Trigonal Cr7PbO12 from first principles

The starting structure is that of Mn7PbO12 (R-3), with Mn replaced by Cr.

Method
VASP relaxed the atoms and the lattice in PBE+U, with PBE PAW potentials (O, Cr_pv, Pb_d), a 520 eV cutoff, Gaussian smearing of 0.05 eV, U = 3.7 eV on Cr d and 4×4×4 k-points along the computed cell's own vectors. r2SCAN was run once at that geometry, with no U, from the same starting spins. Its potential for Cr has the 3p shell in the core. The spins are collinear and spin–orbit coupling is left out, so no moment has an orbital part. An atom's moment is the part within a sphere round it, so the atoms' moments needn't add up to the cell's. In a test, such moments on V to Ni lay typically 0.2 to 0.4 μB from measured ordered moments. In a test, a search of spin orders like the one below ended with antiparallel spins for three in four known antiferromagnets, and with parallel ones for seven in eight ferromagnets.

Computing times, on virtual CPUs of a shared server
Method | k-points | Work | Runs | Total CPU time
PBE+U (VASP) | 4×4×4 | 1 cell of 20 atoms, relaxed | 5 | 1.9 h
r2SCAN (VASP) | 4×4×4 | 1 cell of 20 atoms, fixed geometry | 1 | 26 min
A total includes any relaxation, mostly from another method's geometry, and further runs for band edges, spin states, other properties or references, whose cells and meshes can differ.

A machine-learned potential finds that the relaxed structure, once disturbed, distorts and gains about 9 meV per atom or more. In a metal, r2SCAN tends to overstate moments. The PBE+U formation energy is against the pure elements, each relaxed by the same method but with no U on Cr. It includes the fitted corrections of Wang et al. (2021) that the Materials Project uses: −0.687 eV for each O and −1.999 eV for each Cr. In a test on known compounds, such values lay typically 0.05 eV per atom from measured enthalpies, and over 0.18 in one case of ten. It doesn't show whether the crystal is stable against other compounds.

Structure
The crystal is trigonal (R-3). Its 20-atom cell in JSON:
{"lattice_angstrom": [[5.2261, 3.0173, 2.2263], [-5.2261, 3.0173, 2.2263], [0.0, -6.0346, 2.2263]], "species": ["O", "O", "O", "O", "O", "O", "O", "O", "O", "O", "O", "O", "Cr", "Cr", "Cr", "Cr", "Cr", "Cr", "Cr", "Pb"], "fractional": [[0.8688, 0.6659, 0.2176], [0.2176, 0.8688, 0.6659], [0.6659, 0.2176, 0.8688], [0.1312, 0.3341, 0.7824], [0.7824, 0.1312, 0.3341], [0.3341, 0.7824, 0.1312], [0.4563, 0.2954, 0.1661], [0.1661, 0.4563, 0.2954], [0.2954, 0.1661, 0.4563], [0.5437, 0.7046, 0.8339], [0.8339, 0.5437, 0.7046], [0.7046, 0.8339, 0.5437], [0.5, 0.5, 0.0], [0.0, 0.5, 0.5], [0.5, 0.0, 0.5], [0.0, 0.0, 0.5], [0.5, 0.0, 0.0], [0.0, 0.5, 0.0], [0.5, 0.5, 0.5], [0.0, 0.0, 0.0]]}

Spin moments in μB, in the same order of atoms:
PBE+U: −0.10 −0.10 −0.10 −0.10 −0.10 −0.10 −0.11 −0.11 −0.11 −0.11 −0.11 −0.11 3.02 3.02 3.02 2.95 2.95 2.95 2.83 −0.07
r2SCAN: −0.08 −0.08 −0.08 −0.08 −0.08 −0.08 −0.06 −0.06 −0.06 −0.06 −0.06 −0.06 2.97 2.97 2.97 2.87 2.87 2.87 2.71 −0.03

Results
Property | Method and value
Net spin moment of the 20-atom cell | PBE+U gives 20.00 μB, r2SCAN gives 19.99 μB
Formation energy | PBE+U gives −2.088 eV/atom
Volume | PBE+U gives 10.53 Å³ per atom

In PBE+U the state given has parallel spins, and no gap or one of under 0.1 eV. Its spins started with sizes of 4 μB on Cr. The crystal was first relaxed from a start with parallel spins, and two other patterns of signs were then tried at that geometry. The first state is the one given. The nearest other had antiparallel spins that don't cancel, with a net moment of 3.66 μB for this cell, and lay 48 meV per atom of Cr above it. An order that wasn't tried may lie lower. The relaxation kept the symmetry of the atoms and their starting spins. Any distortions of under 0.02 Å were then averaged out.